Relaxed structures: YHBrI

A uniaxial stress strained YHBrI along [0001]. Positive strain is tensile. The atoms and the rest of the lattice relaxed, so that the only stress is the imposed one.

YHBrI (P63mc), relaxed in LDA (Quantum ESPRESSO):
{"group": "P6_3mc", "cell": {"a": 3.827, "c": 14.267}, "sites": [["Br", "2b", "1/3", "2/3", 0.3706], ["H", "2b", "1/3", "2/3", 0.0026], ["I", "2b", "1/3", "2/3", 0.6469], ["Y", "2a", 0, 0, 0.4996]]}

YHBrI (P63mc), -2% uniaxial strain along [0001], relaxed in HSE06+D3 (VASP):
{"group": "P6_3mc", "cell": {"a": 3.902, "c": 14.79}, "sites": [["Br", "2b", "1/3", "2/3", 0.3743], ["H", "2b", "1/3", "2/3", 0.0021], ["I", "2b", "1/3", "2/3", 0.6434], ["Y", "2a", 0, 0, 0.4999]]}

YHBrI (P63mc), -2% uniaxial strain along [0001], relaxed in rVV10 (our DFT code):
{"group": "P6_3mc", "cell": {"a": 3.945, "c": 14.375}, "sites": [["Br", "2b", "1/3", "2/3", 0.3682], ["H", "2b", "1/3", "2/3", 0.0017], ["I", "2b", "1/3", "2/3", 0.65], ["Y", "2a", 0, 0, 0.4997]]}

YHBrI (P63mc), -2% uniaxial strain along [0001], relaxed in r2SCAN+D3(BJ) (our DFT code):
{"group": "P6_3mc", "cell": {"a": 3.911, "c": 14.47}, "sites": [["Br", "2b", "1/3", "2/3", 0.371], ["H", "2b", "1/3", "2/3", 0.0019], ["I", "2b", "1/3", "2/3", 0.6471], ["Y", "2a", 0, 0, 0.4998]]}

YHBrI (P63mc), -2% uniaxial strain along [0001], relaxed in LDA (Quantum ESPRESSO):
{"group": "P6_3mc", "cell": {"a": 3.833, "c": 13.981}, "sites": [["Br", "2b", "1/3", "2/3", 0.3686], ["H", "2b", "1/3", "2/3", 0.0025], ["I", "2b", "1/3", "2/3", 0.6491], ["Y", "2a", 0, 0, 0.4995]]}

YHBrI (P63mc), -1% uniaxial strain along [0001], relaxed in HSE06+D3 (VASP):
{"group": "P6_3mc", "cell": {"a": 3.9, "c": 14.941}, "sites": [["Br", "2b", "1/3", "2/3", 0.3754], ["H", "2b", "1/3", "2/3", 0.0022], ["I", "2b", "1/3", "2/3", 0.6422], ["Y", "2a", 0, 0, 0.4999]]}

YHBrI (P63mc), -1% uniaxial strain along [0001], relaxed in rVV10 (our DFT code):
{"group": "P6_3mc", "cell": {"a": 3.94, "c": 14.521}, "sites": [["Br", "2b", "1/3", "2/3", 0.3691], ["H", "2b", "1/3", "2/3", 0.0018], ["I", "2b", "1/3", "2/3", 0.649], ["Y", "2a", 0, 0, 0.4998]]}

YHBrI (P63mc), -1% uniaxial strain along [0001], relaxed in r2SCAN+D3(BJ) (our DFT code):
{"group": "P6_3mc", "cell": {"a": 3.908, "c": 14.617}, "sites": [["Br", "2b", "1/3", "2/3", 0.372], ["H", "2b", "1/3", "2/3", 0.0019], ["I", "2b", "1/3", "2/3", 0.646], ["Y", "2a", 0, 0, 0.4998]]}

YHBrI (P63mc), -1% uniaxial strain along [0001], relaxed in LDA (Quantum ESPRESSO):
{"group": "P6_3mc", "cell": {"a": 3.829, "c": 14.124}, "sites": [["Br", "2b", "1/3", "2/3", 0.3696], ["H", "2b", "1/3", "2/3", 0.0025], ["I", "2b", "1/3", "2/3", 0.648], ["Y", "2a", 0, 0, 0.4996]]}

YHBrI (P63mc), +1% uniaxial strain along [0001], relaxed in HSE06+D3 (VASP):
{"group": "P6_3mc", "cell": {"a": 3.897, "c": 15.243}, "sites": [["Br", "2b", "1/3", "2/3", 0.3776], ["H", "2b", "1/3", "2/3", 0.0023], ["I", "2b", "1/3", "2/3", 0.6399], ["Y", "2a", 0, 0, 0.5]]}

YHBrI (P63mc), +1% uniaxial strain along [0001], relaxed in rVV10 (our DFT code):
{"group": "P6_3mc", "cell": {"a": 3.933, "c": 14.815}, "sites": [["Br", "2b", "1/3", "2/3", 0.371], ["H", "2b", "1/3", "2/3", 0.0019], ["I", "2b", "1/3", "2/3", 0.6469], ["Y", "2a", 0, 0, 0.4998]]}

YHBrI (P63mc), +1% uniaxial strain along [0001], relaxed in r2SCAN+D3(BJ) (our DFT code):
{"group": "P6_3mc", "cell": {"a": 3.904, "c": 14.912}, "sites": [["Br", "2b", "1/3", "2/3", 0.374], ["H", "2b", "1/3", "2/3", 0.002], ["I", "2b", "1/3", "2/3", 0.6437], ["Y", "2a", 0, 0, 0.4999]]}

YHBrI (P63mc), +1% uniaxial strain along [0001], relaxed in LDA (Quantum ESPRESSO):
{"group": "P6_3mc", "cell": {"a": 3.824, "c": 14.409}, "sites": [["Br", "2b", "1/3", "2/3", 0.3717], ["H", "2b", "1/3", "2/3", 0.0026], ["I", "2b", "1/3", "2/3", 0.6458], ["Y", "2a", 0, 0, 0.4996]]}

YHBrI (P63mc), +2% uniaxial strain along [0001], relaxed in HSE06+D3 (VASP):
{"group": "P6_3mc", "cell": {"a": 3.896, "c": 15.394}, "sites": [["Br", "2b", "1/3", "2/3", 0.3787], ["H", "2b", "1/3", "2/3", 0.0023], ["I", "2b", "1/3", "2/3", 0.6387], ["Y", "2a", 0, 0, 0]]}

YHBrI (P63mc), +2% uniaxial strain along [0001], relaxed in rVV10 (our DFT code):
{"group": "P6_3mc", "cell": {"a": 3.931, "c": 14.961}, "sites": [["Br", "2b", "1/3", "2/3", 0.372], ["H", "2b", "1/3", "2/3", 0.002], ["I", "2b", "1/3", "2/3", 0.6458], ["Y", "2a", 0, 0, 0.4999]]}

YHBrI (P63mc), +2% uniaxial strain along [0001], relaxed in r2SCAN+D3(BJ) (our DFT code):
{"group": "P6_3mc", "cell": {"a": 3.902, "c": 15.06}, "sites": [["Br", "2b", "1/3", "2/3", 0.3751], ["H", "2b", "1/3", "2/3", 0.002], ["I", "2b", "1/3", "2/3", 0.6426], ["Y", "2a", 0, 0, 0.4999]]}

YHBrI (P63mc), +2% uniaxial strain along [0001], relaxed in LDA (Quantum ESPRESSO):
{"group": "P6_3mc", "cell": {"a": 3.822, "c": 14.552}, "sites": [["Br", "2b", "1/3", "2/3", 0.3728], ["H", "2b", "1/3", "2/3", 0.0027], ["I", "2b", "1/3", "2/3", 0.6446], ["Y", "2a", 0, 0, 0.4997]]}

YHBrI (P63mc), +2% uniaxial strain along [0001], other dimensions held, relaxed in HSE06+D3 (VASP):
{"group": "P6_3mc", "cell": {"a": 3.898, "c": 15.394}, "sites": [["Br", "2b", "1/3", "2/3", 0.3787], ["H", "2b", "1/3", "2/3", 0.0023], ["I", "2b", "1/3", "2/3", 0.6386], ["Y", "2a", 0, 0, 0]]}

YHBrI (P63mc), +2% uniaxial strain along [0001], other dimensions held, relaxed in rVV10 (our DFT code):
{"group": "P6_3mc", "cell": {"a": 3.936, "c": 14.961}, "sites": [["Br", "2b", "1/3", "2/3", 0.3722], ["H", "2b", "1/3", "2/3", 0.0019], ["I", "2b", "1/3", "2/3", 0.6457], ["Y", "2a", 0, 0, 0.4999]]}

YHBrI (P63mc), +2% uniaxial strain along [0001], other dimensions held, relaxed in r2SCAN+D3(BJ) (our DFT code):
{"group": "P6_3mc", "cell": {"a": 3.906, "c": 15.06}, "sites": [["Br", "2b", "1/3", "2/3", 0.3752], ["H", "2b", "1/3", "2/3", 0.002], ["I", "2b", "1/3", "2/3", 0.6425], ["Y", "2a", 0, 0, 0.4999]]}

YHBrI (P63mc), +2% uniaxial strain along [0001], other dimensions held, relaxed in LDA (Quantum ESPRESSO):
{"group": "P6_3mc", "cell": {"a": 3.826, "c": 14.552}, "sites": [["Br", "2b", "1/3", "2/3", 0.3729], ["H", "2b", "1/3", "2/3", 0.0026], ["I", "2b", "1/3", "2/3", 0.6445], ["Y", "2a", 0, 0, 0.4997]]}
